Relaxed structures: Y2Pt3AuAl4

In Y2Pt3AuAl4, one Pt atom in 12 (4-fold site) was replaced by Ni, Cu or Pd. All runs used one cell of 40 atoms, in which the atoms and the lattice relaxed.

Y2Pt3AuAl4 (P-4m2), relaxed in HSE06:
{"group": "P-4m2", "cell": {"a": 4.221, "c": 10.442}, "sites": [["Al", "1c", 0.5, 0.5, 0.5], ["Al", "1d", 0, 0, 0.5], ["Al", "2g", 0, 0.5, 0.1343], ["Au", "1b", 0.5, 0.5, 0], ["Pt", "1a", 0, 0, 0], ["Pt", "2g", 0, 0.5, 0.3665], ["Y", "2g", 0, 0.5, 0.743]]}

Ni substituting for Pt (4-fold site) in Y2Pt3AuAl4 (P-4m2), 1 in 12, relaxed in r2SCAN:
{"group": "I-4m2", "cell": {"a": 8.428, "c": 20.831}, "sites": [["Al", "2c", 0, 0.5, 0.25], ["Al", "2d", 0, 0.5, 0.75], ["Al", "4e", 0, 0, 0.2505], ["Al", "8h", 0.2497, 0.2503, 0.75], ["Al", "8i", 0, 0.2426, 0.0664], ["Al", "8i", 0, 0.2497, 0.5659], ["Au", "8g", 0.2464, 0.2464, 0], ["Ni", "2a", 0, 0, 0], ["Pt", "2b", 0, 0, 0.5], ["Pt", "4f", 0, 0.5, 0.0016], ["Pt", "8i", 0, 0.2498, 0.1831], ["Pt", "8i", 0, 0.2505, 0.6825], ["Y", "8i", 0, 0.2501, 0.8728], ["Y", "8i", 0, 0.2518, 0.3732]]}

Ni substituting for Pt (4-fold site) in Y2Pt3AuAl4 (P-4m2), 1 in 12, relaxed in PBEsol:
{"group": "I-4m2", "cell": {"a": 8.362, "c": 20.85}, "sites": [["Al", "2c", 0, 0.5, 0.25], ["Al", "2d", 0, 0.5, 0.75], ["Al", "4e", 0, 0, 0.2504], ["Al", "8h", 0.25, 0.25, 0.25], ["Al", "8i", 0, 0.2413, 0.0664], ["Al", "8i", 0, 0.2498, 0.5664], ["Au", "8g", 0.2472, 0.2472, 0], ["Ni", "2a", 0, 0, 0], ["Pt", "2b", 0, 0, 0.5], ["Pt", "4f", 0, 0.5, 0.0017], ["Pt", "8i", 0, 0.25, 0.1827], ["Pt", "8i", 0, 0.2503, 0.6825], ["Y", "8i", 0, 0.2504, 0.8727], ["Y", "8i", 0, 0.2523, 0.3734]]}

Ni substituting for Pt (4-fold site) in Y2Pt3AuAl4 (P-4m2), 1 in 12, relaxed in HSE06:
{"group": "I-4m2", "cell": {"a": 8.422, "c": 20.865}, "sites": [["Al", "2c", 0, 0.5, 0.25], ["Al", "2d", 0, 0.5, 0.75], ["Al", "4e", 0, 0, 0.2501], ["Al", "8h", 0.2497, 0.2503, 0.25], ["Al", "8i", 0, 0.2419, 0.066], ["Al", "8i", 0, 0.2494, 0.5666], ["Au", "8g", 0.2478, 0.2478, 0], ["Ni", "2a", 0, 0, 0], ["Pt", "2b", 0, 0, 0.5], ["Pt", "4f", 0, 0.5, 0.0009], ["Pt", "8i", 0, 0.25, 0.6831], ["Pt", "8i", 0, 0.25, 0.1827], ["Y", "8i", 0, 0.2509, 0.8719], ["Y", "8i", 0, 0.252, 0.3726]]}

Cu substituting for Pt (4-fold site) in Y2Pt3AuAl4 (P-4m2), 1 in 12, relaxed in r2SCAN:
{"group": "I-4m2", "cell": {"a": 8.437, "c": 20.853}, "sites": [["Al", "2c", 0, 0.5, 0.25], ["Al", "2d", 0, 0.5, 0.75], ["Al", "4e", 0, 0, 0.2505], ["Al", "8h", 0.2496, 0.2504, 0.75], ["Al", "8i", 0, 0.2492, 0.0675], ["Al", "8i", 0, 0.2495, 0.5661], ["Au", "8g", 0.2465, 0.2465, 0], ["Cu", "2a", 0, 0, 0], ["Pt", "2b", 0, 0, 0.5], ["Pt", "4f", 0, 0.5, 0.0005], ["Pt", "8i", 0, 0.2497, 0.1837], ["Pt", "8i", 0, 0.2504, 0.6828], ["Y", "8i", 0, 0.2498, 0.373], ["Y", "8i", 0, 0.2505, 0.8726]]}

Cu substituting for Pt (4-fold site) in Y2Pt3AuAl4 (P-4m2), 1 in 12, relaxed in PBEsol:
{"group": "I-4m2", "cell": {"a": 8.37, "c": 20.874}, "sites": [["Al", "2c", 0, 0.5, 0.25], ["Al", "2d", 0, 0.5, 0.75], ["Al", "4e", 0, 0, 0.2503], ["Al", "8h", 0.2498, 0.2502, 0.75], ["Al", "8i", 0, 0.2476, 0.0674], ["Al", "8i", 0, 0.2495, 0.5666], ["Au", "8g", 0.2474, 0.2474, 0], ["Cu", "2a", 0, 0, 0], ["Pt", "2b", 0, 0, 0.5], ["Pt", "4f", 0, 0.5, 0.0006], ["Pt", "8i", 0, 0.2499, 0.1832], ["Pt", "8i", 0, 0.2503, 0.6827], ["Y", "8i", 0, 0.2505, 0.3731], ["Y", "8i", 0, 0.2508, 0.8725]]}

Cu substituting for Pt (4-fold site) in Y2Pt3AuAl4 (P-4m2), 1 in 12, relaxed in HSE06:
{"group": "I-4m2", "cell": {"a": 8.431, "c": 20.906}, "sites": [["Al", "2c", 0, 0.5, 0.25], ["Al", "2d", 0, 0.5, 0.75], ["Al", "4e", 0, 0, 0.2503], ["Al", "8h", 0.2498, 0.2502, 0.75], ["Al", "8i", 0, 0.2493, 0.5665], ["Al", "8i", 0, 0.2516, 0.0679], ["Au", "8g", 0.247, 0.247, 0], ["Cu", "2a", 0, 0, 0], ["Pt", "2b", 0, 0, 0.5], ["Pt", "4f", 0, 0.5, 0.5001], ["Pt", "8i", 0, 0.2496, 0.1837], ["Pt", "8i", 0, 0.2502, 0.683], ["Y", "8i", 0, 0.249, 0.3722], ["Y", "8i", 0, 0.2514, 0.8716]]}

Pd substituting for Pt (4-fold site) in Y2Pt3AuAl4 (P-4m2), 1 in 12, relaxed in r2SCAN:
{"group": "I-4m2", "cell": {"a": 8.46, "c": 20.811}, "sites": [["Al", "2c", 0, 0.5, 0.25], ["Al", "2d", 0, 0.5, 0.75], ["Al", "4e", 0, 0, 0.2501], ["Al", "8h", 0.25, 0.25, 0.25], ["Al", "8i", 0, 0.2495, 0.5664], ["Al", "8i", 0, 0.2517, 0.0671], ["Au", "8g", 0.2484, 0.2484, 0], ["Pd", "2a", 0, 0, 0], ["Pt", "2b", 0, 0, 0.5], ["Pt", "4f", 0, 0.5, 0.5001], ["Pt", "8i", 0, 0.2496, 0.1834], ["Pt", "8i", 0, 0.25, 0.6831], ["Y", "8i", 0, 0.2491, 0.3725], ["Y", "8i", 0, 0.2517, 0.872]]}

Pd substituting for Pt (4-fold site) in Y2Pt3AuAl4 (P-4m2), 1 in 12, relaxed in PBEsol:
{"group": "I-4m2", "cell": {"a": 8.392, "c": 20.837}, "sites": [["Al", "2c", 0, 0.5, 0.25], ["Al", "2d", 0, 0.5, 0.75], ["Al", "4e", 0, 0, 0.25], ["Al", "8h", 0.2499, 0.2501, 0.25], ["Al", "8i", 0, 0.2494, 0.5668], ["Al", "8i", 0, 0.2509, 0.0672], ["Au", "8g", 0.2488, 0.2488, 0], ["Pd", "2a", 0, 0, 0], ["Pt", "2b", 0, 0, 0.5], ["Pt", "4f", 0, 0.5, 0.5002], ["Pt", "8i", 0, 0.2497, 0.1831], ["Pt", "8i", 0, 0.25, 0.683], ["Y", "8i", 0, 0.2495, 0.3725], ["Y", "8i", 0, 0.2517, 0.872]]}

Pd substituting for Pt (4-fold site) in Y2Pt3AuAl4 (P-4m2), 1 in 12, relaxed in HSE06:
{"group": "I-4m2", "cell": {"a": 8.45, "c": 20.861}, "sites": [["Al", "2c", 0, 0.5, 0.25], ["Al", "2d", 0, 0.5, 0.75], ["Al", "4e", 0, 0, 0.2499], ["Al", "8h", 0.2497, 0.2503, 0.25], ["Al", "8i", 0, 0.2493, 0.5669], ["Al", "8i", 0, 0.252, 0.0671], ["Au", "8g", 0.2491, 0.2491, 0], ["Pd", "2a", 0, 0, 0], ["Pt", "2b", 0, 0, 0.5], ["Pt", "4f", 0, 0.5, 0.5005], ["Pt", "8i", 0, 0.2497, 0.1832], ["Pt", "8i", 0, 0.2498, 0.6834], ["Y", "8i", 0, 0.249, 0.3718], ["Y", "8i", 0, 0.2521, 0.8713]]}
